Relaxed structures: Cs4Au7Sn2

In Cs4Au7Sn2, one Sn atom in 4 was replaced by Al, In or Bi. All runs used one cell of 26 atoms, in which the atoms and the lattice relaxed.

Cs4Au7Sn2 (R-3m), relaxed in r2SCAN (VASP):
{"group": "R-3m", "cell": {"a": 6.931, "c": 29.684}, "sites": [["Au", "3a", 0, 0, 0], ["Au", "18h", 0.0626, 0.5313, 0.743], ["Cs", "6c", 0, 0, 0.1867], ["Cs", "6c", 0, 0, 0.3149], ["Sn", "6c", 0, 0, 0.4495]]}

Al substituting for Sn in Cs4Au7Sn2 (R-3m), 1 in 4, relaxed in r2SCAN (VASP):
26
Lattice="6.8863 0 0 -3.4432 -5.9637 0 3.4432 1.9879 -19.6775" pbc="T T T"
Au 0 -3.976 -19.601
Cs 3.443 -1.988 -19.09
Au 6.886 -2.299 -17.331
Au 4.895 1.15 -17.331
Au 8.878 1.15 -17.331
Al 6.886 0 -16.337
Cs 3.443 -1.988 -15.37
Cs 0 -3.976 -14.159
Sn 6.886 0 -13.438
Au 3.443 -3.623 -12.145
Au 2.027 -1.17 -12.145
Au 4.859 -1.17 -12.145
Cs 0 -3.976 -10.399
Au 3.443 -1.988 -9.872
Cs 6.886 0 -9.349
Au 2.049 -2.793 -7.575
Au 4.837 -2.793 -7.575
Au 3.443 -0.378 -7.575
Sn 0 -3.976 -6.397
Cs 6.886 0 -5.541
Cs 3.443 -1.988 -4.29
Sn 0 -3.976 -3.4
Au -2.058 -5.164 -2.254
Au 2.058 -5.164 -2.254
Au 0 -1.6 -2.254
Cs 3.443 -1.988 -0.487

Al substituting for Sn in Cs4Au7Sn2 (R-3m), 1 in 4, relaxed in PBEsol (VASP):
26
Lattice="6.8056 0 0 -3.4028 -5.8938 0 3.4028 1.9646 -19.4549" pbc="T T T"
Au 0 -3.929 -19.386
Cs 3.403 -1.965 -18.878
Au 6.806 -2.286 -17.137
Au 4.825 1.143 -17.137
Au 8.786 1.143 -17.137
Al 6.806 0 -16.146
Cs 3.403 -1.965 -15.199
Cs 0 -3.929 -13.996
Sn 6.806 0 -13.296
Au 3.403 -3.577 -12.009
Au 2.007 -1.158 -12.009
Au 4.799 -1.158 -12.009
Cs 0 -3.929 -10.276
Au 3.403 -1.965 -9.761
Cs 6.806 0 -9.253
Au 2.026 -2.759 -7.494
Au 4.779 -2.759 -7.494
Au 3.403 -0.375 -7.494
Sn 0 -3.929 -6.317
Cs 6.806 0 -5.476
Cs 3.403 -1.965 -4.238
Sn 0 -3.929 -3.375
Au -2.032 -5.102 -2.219
Au 2.032 -5.102 -2.219
Au 0 -1.583 -2.219
Cs 3.403 -1.965 -0.469

In substituting for Sn in Cs4Au7Sn2 (R-3m), 1 in 4, relaxed in r2SCAN (VASP):
26
Lattice="6.9418 0 0 -3.4709 -6.0118 0 3.4709 2.0039 -19.7882" pbc="T T T"
Cs 3.471 -2.004 -19.23
Au 6.942 -2.383 -17.534
Au 4.878 1.192 -17.534
Au 9.006 1.192 -17.534
In 6.942 0 -16.318
Cs 3.471 -2.004 -15.435
Cs 0 -4.008 -14.261
Sn 6.942 0 -13.346
Au 3.471 -3.635 -12.144
Au 2.059 -1.189 -12.144
Au 4.883 -1.189 -12.144
Cs 0 -4.008 -10.44
Au 3.471 -2.004 -9.875
Cs 6.942 0 -9.353
Au 2.068 -2.814 -7.595
Au 4.874 -2.814 -7.595
Au 3.471 -0.384 -7.595
Sn 0 -4.008 -6.445
Cs 6.942 0 -5.576
Cs 3.471 -2.004 -4.313
Sn 0 -4.008 -3.445
Au -2.074 -5.205 -2.324
Au 2.074 -5.205 -2.324
Au 0 -1.613 -2.324
Cs 3.471 -2.004 -0.495
Au 6.942 0 -0.032

In substituting for Sn in Cs4Au7Sn2 (R-3m), 1 in 4, relaxed in PBEsol (VASP):
26
Lattice="6.863 0 0 -3.4315 -5.9435 0 3.4315 1.9812 -19.5581" pbc="T T T"
Cs 3.431 -1.981 -19.012
Au 6.863 -2.36 -17.332
Au 4.819 1.18 -17.332
Au 8.907 1.18 -17.332
In 6.863 0 -16.119
Cs 3.431 -1.981 -15.258
Cs 0 -3.962 -14.097
Sn 6.863 0 -13.199
Au 3.431 -3.589 -12.004
Au 2.039 -1.177 -12.004
Au 4.824 -1.177 -12.004
Cs 0 -3.962 -10.312
Au 3.431 -1.981 -9.761
Cs 6.863 0 -9.253
Au 2.048 -2.78 -7.508
Au 4.815 -2.78 -7.508
Au 3.431 -0.384 -7.508
Sn 0 -3.962 -6.365
Cs 6.863 0 -5.51
Cs 3.431 -1.981 -4.261
Sn 0 -3.962 -3.415
Au -2.051 -5.147 -2.291
Au 2.051 -5.147 -2.291
Au 0 -1.594 -2.291
Cs 3.431 -1.981 -0.479
Au 6.863 0 -0.032

Bi substituting for Sn in Cs4Au7Sn2 (R-3m), 1 in 4, relaxed in r2SCAN (VASP):
26
Lattice="6.9507 0 0 -3.4753 -6.0195 0 3.4753 2.0065 -20.0548" pbc="T T T"
Cs 3.475 -2.006 -19.566
Au 6.951 -2.399 -17.906
Au 4.873 1.2 -17.906
Au 9.029 1.2 -17.906
Bi 6.951 0 -16.567
Cs 3.475 -2.006 -15.599
Cs 0 -4.013 -14.454
Sn 6.951 0 -13.337
Au 3.475 -3.628 -12.204
Au 2.071 -1.196 -12.204
Au 4.88 -1.196 -12.204
Cs 0 -4.013 -10.539
Au 3.475 -2.006 -9.936
Cs 6.951 0 -9.382
Au 2.066 -2.82 -7.674
Au 4.884 -2.82 -7.674
Au 3.475 -0.379 -7.674
Sn 0 -4.013 -6.512
Cs 6.951 0 -5.615
Cs 3.475 -2.006 -4.426
Sn 0 -4.013 -3.526
Au -2.066 -5.206 -2.37
Au 2.066 -5.206 -2.37
Au 0 -1.628 -2.37
Cs 3.475 -2.006 -0.647
Au 6.951 0 -0.114

Bi substituting for Sn in Cs4Au7Sn2 (R-3m), 1 in 4, relaxed in PBEsol (VASP):
26
Lattice="6.879 0 0 -3.4395 -5.9574 0 3.4395 1.9858 -19.7765" pbc="T T T"
Cs 3.44 -1.986 -19.305
Au 6.879 -2.377 -17.635
Au 4.82 1.189 -17.635
Au 8.938 1.189 -17.635
Bi 6.879 0 -16.311
Cs 3.439 -1.986 -15.39
Cs 0 -3.972 -14.249
Sn 6.879 0 -13.174
Au 3.44 -3.585 -12.055
Au 2.055 -1.186 -12.055
Au 4.824 -1.186 -12.055
Cs 0 -3.972 -10.386
Au 3.44 -1.986 -9.812
Cs 6.879 0 -9.271
Au 2.049 -2.789 -7.576
Au 4.83 -2.789 -7.576
Au 3.44 -0.38 -7.576
Sn 0 -3.972 -6.42
Cs 6.879 0 -5.538
Cs 3.44 -1.986 -4.363
Sn 0 -3.972 -3.481
Au -2.049 -5.154 -2.331
Au 2.049 -5.154 -2.331
Au 0 -1.606 -2.331
Cs 3.44 -1.986 -0.619
Au 6.879 0 -0.097
